Relaxed structures: ZrTaNb4N6

Biaxial strain was applied to ZrTaNb4N6 in the (100) plane. Positive strain is tensile. Indices refer to the conventional cell of the ordered crystal (C2/m). On the hexagonal axes of the simpler crystal in which Zr and Ta aren't told apart, (100) is of the type {0001}. The atoms and the rest of the lattice relaxed, so that the only stress is the imposed one.

ZrTaNb4N6 (C2/m), unstable to distortion according to a learned potential, relaxed in PBEsol (VASP):
{"group": "C2/m", "cell": {"a": 16.169, "b": 3.113, "c": 5.4, "beta": 108.83}, "sites": [["N", "4i", 0.0785, 0.5, 0.4109], ["N", "4i", 0.088, 0, 0.9147], ["N", "4i", 0.2412, 0.5, 0.2346], ["Nb", "4i", 0.1669, 0, 0.3575], ["Nb", "4i", 0.1673, 0.5, 0.8056], ["Ta", "2c", 0, 0, 0.5], ["Zr", "2b", 0, 0.5, 0]]}

ZrTaNb4N6 (C2/m), -1% biaxial strain in the (100) plane, relaxed in r2SCAN (VASP):
{"group": "C2/m", "cell": {"a": 16.444, "b": 3.1, "c": 5.381, "beta": 107.99}, "sites": [["N", "4i", 0.077, 0.5, 0.4076], ["N", "4i", 0.0867, 0, 0.9121], ["N", "4i", 0.2406, 0.5, 0.2324], ["Nb", "4i", 0.1667, 0, 0.361], ["Nb", "4i", 0.167, 0.5, 0.7997], ["Ta", "2c", 0, 0, 0.5], ["Zr", "2b", 0, 0.5, 0]]}

ZrTaNb4N6 (C2/m), -1% biaxial strain in the (100) plane, relaxed in PBEsol (VASP):
{"group": "C2/m", "cell": {"a": 16.302, "b": 3.082, "c": 5.347, "beta": 108.52}, "sites": [["N", "4i", 0.0787, 0.5, 0.4115], ["N", "4i", 0.0881, 0, 0.9153], ["N", "4i", 0.2415, 0.5, 0.235], ["Nb", "4i", 0.1667, 0, 0.3566], ["Nb", "4i", 0.1674, 0.5, 0.8064], ["Ta", "2c", 0, 0, 0.5], ["Zr", "2b", 0, 0.5, 0]]}

ZrTaNb4N6 (C2/m), +1% biaxial strain in the (100) plane, relaxed in r2SCAN (VASP):
{"group": "C2/m", "cell": {"a": 16.165, "b": 3.163, "c": 5.49, "beta": 108.5}, "sites": [["N", "4i", 0.0767, 0.5, 0.406], ["N", "4i", 0.0864, 0, 0.9105], ["N", "4i", 0.2403, 0.5, 0.2308], ["Nb", "4i", 0.1667, 0.5, 0.7982], ["Nb", "4i", 0.1676, 0, 0.3624], ["Ta", "2c", 0, 0, 0.5], ["Zr", "2b", 0, 0.5, 0]]}

ZrTaNb4N6 (C2/m), +1% biaxial strain in the (100) plane, relaxed in PBEsol (VASP):
{"group": "C2/m", "cell": {"a": 16.032, "b": 3.144, "c": 5.455, "beta": 109.12}, "sites": [["N", "4i", 0.0784, 0.5, 0.4102], ["N", "4i", 0.088, 0, 0.9142], ["N", "4i", 0.241, 0.5, 0.2336], ["Nb", "4i", 0.1673, 0.5, 0.8049], ["Nb", "4i", 0.1674, 0, 0.3582], ["Ta", "2c", 0, 0, 0.5], ["Zr", "2b", 0, 0.5, 0]]}

ZrTaNb4N6 (C2/m), +2% biaxial strain in the (100) plane, relaxed in r2SCAN (VASP):
{"group": "C2/m", "cell": {"a": 16.025, "b": 3.194, "c": 5.544, "beta": 108.72}, "sites": [["N", "4i", 0.0769, 0.5, 0.4055], ["N", "4i", 0.0863, 0, 0.9097], ["N", "4i", 0.2401, 0.5, 0.2294], ["Nb", "4i", 0.1667, 0.5, 0.7977], ["Nb", "4i", 0.1685, 0, 0.3632], ["Ta", "2c", 0, 0, 0.5], ["Zr", "2b", 0, 0.5, 0]]}

ZrTaNb4N6 (C2/m), +2% biaxial strain in the (100) plane, relaxed in PBEsol (VASP):
{"group": "C2/m", "cell": {"a": 15.899, "b": 3.175, "c": 5.508, "beta": 109.38}, "sites": [["N", "4i", 0.0784, 0.5, 0.4097], ["N", "4i", 0.0879, 0, 0.9136], ["N", "4i", 0.2407, 0.5, 0.2326], ["Nb", "4i", 0.1673, 0.5, 0.8043], ["Nb", "4i", 0.168, 0, 0.359], ["Ta", "2c", 0, 0, 0.5], ["Zr", "2b", 0, 0.5, 0]]}

ZrTaNb4N6 (C2/m), +2% biaxial strain in the (100) plane, other dimensions held, relaxed in r2SCAN (VASP):
{"group": "C2/m", "cell": {"a": 16.336, "b": 3.194, "c": 5.544, "beta": 108.61}, "sites": [["N", "4i", 0.0762, 0.5, 0.4059], ["N", "4i", 0.0856, 0, 0.9081], ["N", "4i", 0.2404, 0.5, 0.2329], ["Nb", "4i", 0.1667, 0.5, 0.7964], ["Nb", "4i", 0.1672, 0, 0.3639], ["Ta", "2c", 0, 0, 0.5], ["Zr", "2b", 0, 0.5, 0]]}

ZrTaNb4N6 (C2/m), +2% biaxial strain in the (100) plane, other dimensions held, relaxed in PBEsol (VASP):
{"group": "C2/m", "cell": {"a": 16.198, "b": 3.175, "c": 5.509, "beta": 109.18}, "sites": [["N", "4i", 0.078, 0.5, 0.4102], ["N", "4i", 0.0876, 0, 0.9125], ["N", "4i", 0.241, 0.5, 0.2347], ["Nb", "4i", 0.1672, 0.5, 0.8035], ["Nb", "4i", 0.1672, 0, 0.3592], ["Ta", "2c", 0, 0, 0.5], ["Zr", "2b", 0, 0.5, 0]]}
